Relaxed structures: TiSe2

In TiSe2, one Se atom in 18 was replaced by C or O. All runs used one cell of 27 atoms, in which the atoms and the lattice relaxed.

C substituting for Se in TiSe2 (P-3m1), 1 in 18, relaxed in r2SCAN+D3(BJ) (VASP):
{"group": "R3m", "cell": {"a": 10.565, "c": 17.868}, "sites": [["C", "3a", 0, 0, 0.7311], ["Se", "3a", 0, 0, 0.025], ["Se", "3a", 0, 0, 0.357], ["Se", "9b", 0.1054, 0.5527, 0.5316], ["Se", "9b", 0.1095, 0.5547, 0.1937], ["Se", "9b", 0.1108, 0.5554, 0.8608], ["Se", "18c", 0.0034, 0.3362, 0.3584], ["Ti", "9b", 0.1968, 0.0984, 0.7737], ["Ti", "9b", 0.2206, 0.4412, 0.7751], ["Ti", "9b", 0.2208, 0.1104, 0.4441]]}

C substituting for Se in TiSe2 (P-3m1), 1 in 18, relaxed in rev-vdW-DF2 (VASP):
{"group": "R3m", "cell": {"a": 10.525, "c": 17.856}, "sites": [["C", "3a", 0, 0, 0.7299], ["Se", "3a", 0, 0, 0.0235], ["Se", "3a", 0, 0, 0.3556], ["Se", "9b", 0.1057, 0.5528, 0.5329], ["Se", "9b", 0.1092, 0.5546, 0.1952], ["Se", "9b", 0.111, 0.5555, 0.8624], ["Se", "18c", 0.0033, 0.3359, 0.3569], ["Ti", "9b", 0.1974, 0.0987, 0.7735], ["Ti", "9b", 0.2206, 0.4412, 0.7751], ["Ti", "9b", 0.2209, 0.1104, 0.4442]]}

O substituting for Se in TiSe2 (P-3m1), 1 in 18, relaxed in r2SCAN+D3(BJ) (VASP):
{"group": "R3m", "cell": {"a": 10.513, "c": 18.23}, "sites": [["O", "3a", 0, 0, 0.0723], ["Se", "3a", 0, 0, 0.3586], ["Se", "3a", 0, 0, 0.69], ["Se", "9b", 0.1058, 0.5529, 0.8642], ["Se", "9b", 0.1083, 0.5542, 0.5249], ["Se", "9b", 0.1098, 0.5549, 0.1923], ["Se", "18c", 0.0073, 0.3391, 0.6926], ["Ti", "9b", 0.2041, 0.102, 0.1089], ["Ti", "9b", 0.2212, 0.1106, 0.7753], ["Ti", "9b", 0.2214, 0.4429, 0.1089]]}

O substituting for Se in TiSe2 (P-3m1), 1 in 18, relaxed in rev-vdW-DF2 (VASP):
{"group": "R3m", "cell": {"a": 10.468, "c": 18.14}, "sites": [["O", "3a", 0, 0, 0.0707], ["Se", "3a", 0, 0, 0.3569], ["Se", "3a", 0, 0, 0.6881], ["Se", "9b", 0.1062, 0.5531, 0.8661], ["Se", "9b", 0.1084, 0.5542, 0.5267], ["Se", "9b", 0.1098, 0.5549, 0.1944], ["Se", "18c", 0.0067, 0.3386, 0.6907], ["Ti", "9b", 0.2043, 0.1021, 0.1085], ["Ti", "9b", 0.2213, 0.1107, 0.7753], ["Ti", "9b", 0.2214, 0.4428, 0.1092]]}
